Relaxed structures: GaPb15S8Te8

A second Ga atom was put on Pb sites at different distances from the first, in Ga-doped Pb2STe. All runs used one cell of 32 atoms, in which the atoms and the lattice relaxed.

GaPb15S8Te8 (Cm), relaxed in PBEsol:
{"group": "Cm", "cell": {"a": 14.79, "b": 16.995, "c": 10.573, "beta": 131.5}, "sites": [["Ga", "2a", 0.3509, 0, 0.6097], ["Pb", "2a", 0.0021, 0, 0.0407], ["Pb", "2a", 0.0053, 0.5, 0.0384], ["Pb", "2a", 0.3088, 0.5, 0.5665], ["Pb", "4b", 0.0005, 0.3746, 0.4898], ["Pb", "4b", 0.2423, 0.1139, 0.9904], ["Pb", "4b", 0.2438, 0.3744, 0.9945], ["Pb", "4b", 0.2978, 0.2452, 0.5551], ["Pb", "4b", 0.497, 0.3736, 0.4827], ["Pb", "4b", 0.499, 0.2481, 0.0336], ["S", "4b", 0.4578, 0.119, 0.7287], ["S", "4b", 0.458, 0.3696, 0.7261], ["S", "4b", 0.4974, 0.373, 0.1982], ["S", "4b", 0.4977, 0.1213, 0.2021], ["Te", "2a", 0.2048, 0.5, 0.7414], ["Te", "2a", 0.2081, 0, 0.6872], ["Te", "2a", 0.2834, 0.5, 0.2456], ["Te", "2a", 0.2867, 0, 0.3027], ["Te", "4b", 0.2042, 0.2444, 0.7489], ["Te", "4b", 0.2793, 0.2428, 0.2339]]}

GaPb7S4Te4 (Cm), close pair, relaxed in PBEsol:
{"group": "Cm", "cell": {"a": 14.782, "b": 16.62, "c": 10.638, "beta": 131.5}, "sites": [["Ga", "2a", 0.004, 0.5, 0.0427], ["Ga", "2a", 0.3623, 0, 0.6349], ["Pb", "2a", 0.0047, 0, 0.0413], ["Pb", "2a", 0.2919, 0.5, 0.5477], ["Pb", "4b", 0.0001, 0.3744, 0.4878], ["Pb", "4b", 0.2461, 0.3742, 0.9963], ["Pb", "4b", 0.2495, 0.112, 0.9945], ["Pb", "4b", 0.2914, 0.2437, 0.5467], ["Pb", "4b", 0.4927, 0.3778, 0.4772], ["Pb", "4b", 0.4984, 0.2434, 0.0312], ["S", "4b", 0.4503, 0.3717, 0.7135], ["S", "4b", 0.4629, 0.1225, 0.7309], ["S", "4b", 0.4995, 0.3716, 0.1996], ["S", "4b", 0.4995, 0.1155, 0.2006], ["Te", "2a", 0.2085, 0.5, 0.7465], ["Te", "2a", 0.215, 0, 0.6969], ["Te", "2a", 0.2724, 0.5, 0.2376], ["Te", "2a", 0.2904, 0, 0.3235], ["Te", "4b", 0.2055, 0.242, 0.7519], ["Te", "4b", 0.2796, 0.2422, 0.2343]]}

GaPb7S4Te4 (P1), middle pair, relaxed in PBEsol:
32
Lattice="-0.0698 7.6606 8.1321 0.0761 -7.0063 7.5035 8.7429 -7.4156 -0.309" pbc="T T T"
Te 4.231 -5.094 1.988
S 2.686 -1.283 1.992
Pb 0.533 -0.23 3.379
Pb 6.473 -3.712 3.907
Pb 2.24 -3.698 3.98
Te 8.679 -9.517 5.556
Te 4.429 -2.198 5.9
S 6.6 -5.576 6.051
S 2.154 -5.532 6.108
S 2.148 1.775 6.379
Pb 8.709 -6.887 7.265
Pb 4.3 -6.758 7.258
Pb 6.377 -10.69 7.414
Pb 4.164 0.433 7.612
Pb 6.712 -3.37 7.76
Pb 2.088 -3.275 7.771
Pb 2.198 4.002 8.132
Te 8.629 -11.899 9.343
S 6.706 -8.312 9.493
Te 4.408 -4.292 9.641
S 7.164 -1.069 9.807
S 1.815 -0.926 9.82
Te 8.668 -4.966 10.071
Ga 8.653 -7.609 10.542
Ga 4.433 -0.435 10.595
Pb 4.747 -7.133 11.009
Pb 6.558 -3.178 11.669
Pb 2.104 -3.149 11.654
Te 8.693 -8.824 12.918
Te 4.232 -1.617 13.477
S 6.291 -5.289 13.875
Pb 8.478 -6.472 15.073

GaPb7S4Te4 (P1), far pair, relaxed in PBEsol:
32
Lattice="0.0187 7.5875 8.1442 -0.0163 -7.1646 7.7311 8.3366 -7.3562 -0.2058" pbc="T T T"
Te 4.096 -4.801 1.811
S 2.152 -1.282 2.188
Pb 8.266 -7.57 3.291
Pb 6.263 -3.645 3.936
Pb 2.118 -3.646 3.995
Te 0.082 -2.253 5.932
Te 4.198 -2.275 6.022
S 2.153 -5.673 6.169
S 6.293 -5.693 6.182
S 2.093 1.673 6.383
Pb 0.06 -6.883 7.43
Pb 4.17 -6.914 7.528
Pb 6.298 -10.801 7.649
Pb 0.042 0.357 7.643
Pb 4.219 0.401 7.728
Ga 2.099 -3.574 7.757
Pb 6.363 -3.449 7.894
Pb 1.927 3.897 8.084
Te 0.085 -4.631 9.798
Te 4.174 -4.546 9.75
S 6.367 -8.477 9.851
S 1.957 -1.116 10.049
S 6.1 -1.068 10.109
Te 8.325 -5.101 10.253
Ga 0.003 -0.355 11.034
Pb 4.276 -7.315 11.315
Pb 3.974 0.079 11.54
Pb 2.085 -3.411 11.839
Pb 6.205 -3.402 11.928
Te 8.306 -8.948 13.195
Te 4.057 -2.002 13.966
S 6.25 -5.483 14.131
